Relaxed structures: ZrTiSn2

In ZrTiSn2, one Sn atom in 16 (10-fold site) was replaced by As, In or Pb. All runs used one cell of 32 atoms, in which the atoms and the lattice relaxed.

ZrTiSn2 (Pmn21), relaxed in r2SCAN:
{"group": "Pmn2_1", "cell": {"a": 4.236, "b": 7.266, "c": 5.617}, "sites": [["Sn", "2a", 0, 0.1876, 0.173], ["Sn", "2a", 0, 0.715, 0.3284], ["Ti", "2a", 0, 0.0683, 0.6444], ["Zr", "2a", 0, 0.5652, 0.8543]]}

As substituting for Sn (10-fold site) in ZrTiSn2 (Pmn21), 1 in 16, relaxed in r2SCAN:
32
Lattice="0 7.2097 5.6013 0 -7.1982 5.5862 8.4961 0.0058 5.5938" pbc="T T T"
Ti 0 0.555 2.177
Sn 0 -2.12 3.729
Sn 4.218 1.337 4.644
As 0 1.403 4.635
Ti 6.342 -0.488 4.781
Ti 1.949 -0.385 4.751
Zr 0 -3.106 6.417
Zr 4.229 -3.124 6.429
Zr 0 3.972 6.356
Zr 4.267 4.08 6.437
Sn 2.092 -5.149 6.548
Sn 2.188 2.058 6.585
Sn 6.404 2.055 6.555
Sn 6.416 -1.363 7.406
Sn 2.141 -1.319 7.405
Ti 0 0.522 7.359
Sn 2.08 5.841 7.414
Ti 4.31 0.49 7.601
Zr 2.027 -4.115 9.237
Zr 6.346 -4.082 9.228
Zr 2.15 3.122 9.235
Zr 6.469 3.089 9.244
Sn 0 -1.984 9.329
Sn 4.266 -2.04 9.365
Sn 4.23 5.164 9.372
Sn 0 1.32 10.159
Sn 4.279 1.343 10.238
Ti 6.547 -0.379 10.345
Ti 2.154 -0.482 10.375
Sn 6.308 2.064 12.179
Sn 6.355 -1.313 12.998
Ti 4.186 0.496 13.195

As substituting for Sn (10-fold site) in ZrTiSn2 (Pmn21), 1 in 16, relaxed in PBEsol:
32
Lattice="0 7.0861 5.5451 0 -7.0759 5.5317 8.4893 0.0051 5.5384" pbc="T T T"
Ti 0 0.553 2.154
Sn 0 -2.089 3.683
Sn 0 -5.767 4.513
Sn 4.212 1.308 4.598
As 0 1.401 4.608
Ti 6.356 -0.476 4.725
Ti 1.934 -0.381 4.696
Zr 0 3.901 6.289
Zr 4.23 -3.075 6.374
Zr 0 -3.049 6.353
Zr 4.259 4.006 6.381
Sn 2.091 -5.064 6.481
Sn 2.182 2.01 6.522
Sn 6.399 2.017 6.488
Sn 2.143 -1.302 7.328
Sn 6.414 -1.349 7.328
Ti 0 0.505 7.302
Sn 2.076 5.731 7.335
Ti 4.313 0.48 7.52
Zr 2.032 -4.044 9.149
Zr 6.333 -4.014 9.141
Zr 2.156 3.067 9.147
Sn 0 -1.951 9.228
Zr 6.458 3.037 9.156
Sn 4.263 -1.991 9.281
Sn 4.227 5.09 9.288
Sn 4.277 1.314 10.137
Ti 6.555 -0.376 10.234
Ti 2.133 -0.471 10.263
Sn 6.308 2.015 12.061
Sn 6.346 -1.297 12.866
Ti 4.176 0.485 13.058

In substituting for Sn (10-fold site) in ZrTiSn2 (Pmn21), 1 in 16, relaxed in r2SCAN:
32
Lattice="0 7.2753 5.6187 0 -7.2744 5.6175 8.4634 0.0005 5.6181" pbc="T T T"
Ti 0 0.495 1.982
Sn 0 -2.035 3.794
In 0 1.355 4.638
Sn 4.246 1.372 4.644
Sn 0 -5.892 4.66
Ti 2.151 -0.501 4.813
Ti 6.365 -0.495 4.801
Zr 0 -3.166 6.441
Zr 4.245 -3.176 6.443
Zr 4.218 4.099 6.443
Sn 2.075 2.057 6.547
Zr 0 4.14 6.467
Sn 2.12 -5.2 6.578
Sn 6.344 2.075 6.579
Sn 2.117 -1.369 7.458
Sn 6.338 -1.353 7.458
Sn 2.126 5.922 7.459
Ti 4.22 0.505 7.615
Ti 0 0.485 7.673
Zr 2.135 -4.11 9.236
Zr 6.36 -4.105 9.221
Zr 2.103 3.17 9.222
Zr 6.329 3.165 9.237
Sn 0 -2.107 9.403
Sn 4.228 -2.077 9.399
Sn 4.235 5.198 9.399
Sn 4.218 1.373 10.262
Ti 2.098 -0.495 10.419
Ti 6.312 -0.501 10.431
Sn 6.388 2.057 12.165
Sn 6.347 -1.369 13.077
Ti 4.244 0.506 13.233

In substituting for Sn (10-fold site) in ZrTiSn2 (Pmn21), 1 in 16, relaxed in PBEsol:
32
Lattice="0 7.1621 5.5678 0 -7.1616 5.5671 8.4419 0.0003 5.5675" pbc="T T T"
Ti 0 0.487 1.96
Sn 0 -2.006 3.758
Sn 0 -5.798 4.617
In 0 1.341 4.594
Sn 4.233 1.354 4.603
Ti 2.14 -0.494 4.768
Ti 6.348 -0.489 4.756
Zr 0 -3.117 6.385
Zr 4.236 -3.125 6.388
Zr 4.206 4.037 6.388
Zr 0 4.079 6.41
Sn 2.115 -5.122 6.519
Sn 2.069 2.024 6.489
Sn 6.327 2.04 6.52
Sn 2.112 -1.355 7.391
Sn 6.321 -1.335 7.393
Sn 2.121 5.827 7.393
Ti 4.206 0.499 7.543
Ti 0 0.477 7.595
Zr 6.342 -4.044 9.143
Zr 2.1 3.118 9.144
Zr 2.128 -4.047 9.157
Zr 6.314 3.114 9.157
Sn 0 -2.071 9.316
Sn 4.218 -2.041 9.314
Sn 4.224 5.121 9.314
Sn 4.209 1.355 10.171
Ti 2.094 -0.489 10.323
Ti 6.302 -0.494 10.335
Sn 6.373 2.024 12.056
Sn 6.33 -1.355 12.958
Ti 4.236 0.499 13.11

Pb substituting for Sn (10-fold site) in ZrTiSn2 (Pmn21), 1 in 16, relaxed in r2SCAN:
32
Lattice="0 7.2798 5.6214 0 -7.2808 5.6226 8.4876 -0.0005 5.622" pbc="T T T"
Ti 0 0.448 1.892
Sn 0 -2.071 3.775
Sn 0 -5.895 4.635
Pb 0 1.331 4.569
Sn 4.25 1.366 4.656
Ti 2.156 -0.522 4.827
Ti 6.384 -0.489 4.816
Zr 0 -3.163 6.44
Zr 4.23 -3.167 6.445
Zr 4.257 4.113 6.444
Zr 0 4.12 6.452
Sn 2.118 -5.205 6.597
Sn 2.126 2.082 6.597
Sn 6.37 2.075 6.597
Sn 2.117 -1.361 7.473
Sn 6.352 -1.379 7.462
Sn 2.136 5.901 7.462
Ti 0 0.5 7.631
Ti 4.243 0.498 7.624
Zr 2.152 -4.093 9.257
Zr 6.359 -4.104 9.263
Zr 2.129 3.176 9.263
Zr 6.336 3.187 9.257
Sn 0 -2.09 9.403
Sn 4.237 -2.065 9.404
Sn 4.251 5.215 9.404
Sn 4.238 1.365 10.278
Ti 2.103 -0.49 10.438
Ti 6.331 -0.523 10.449
Sn 6.362 2.082 12.219
Sn 6.371 -1.361 13.095
Ti 4.244 0.498 13.246

Pb substituting for Sn (10-fold site) in ZrTiSn2 (Pmn21), 1 in 16, relaxed in PBEsol:
32
Lattice="0 7.1542 5.5676 0 -7.1544 5.5678 8.4854 -0.0001 5.5677" pbc="T T T"
Ti 0 0.439 1.877
Sn 0 -2.031 3.738
Pb 0 1.321 4.53
Sn 0 -5.787 4.589
Sn 4.249 1.349 4.613
Ti 2.154 -0.511 4.772
Ti 6.381 -0.481 4.764
Zr 0 -3.107 6.383
Zr 4.229 -3.112 6.388
Zr 0 4.048 6.395
Zr 4.257 4.042 6.388
Sn 2.116 -5.12 6.533
Sn 2.127 2.042 6.533
Sn 6.37 2.034 6.533
Sn 6.35 -1.362 7.388
Sn 2.117 -1.343 7.399
Sn 2.135 5.792 7.388
Ti 0 0.491 7.549
Ti 4.243 0.489 7.547
Zr 2.154 -4.022 9.172
Zr 6.355 -4.033 9.178
Zr 2.131 3.122 9.178
Zr 6.331 3.132 9.172
Sn 0 -2.048 9.312
Sn 4.236 -2.023 9.313
Sn 4.249 5.131 9.313
Sn 4.236 1.349 10.18
Ti 2.105 -0.481 10.331
Ti 6.332 -0.511 10.34
Sn 6.359 2.042 12.101
Sn 6.369 -1.343 12.966
Ti 4.242 0.489 13.114
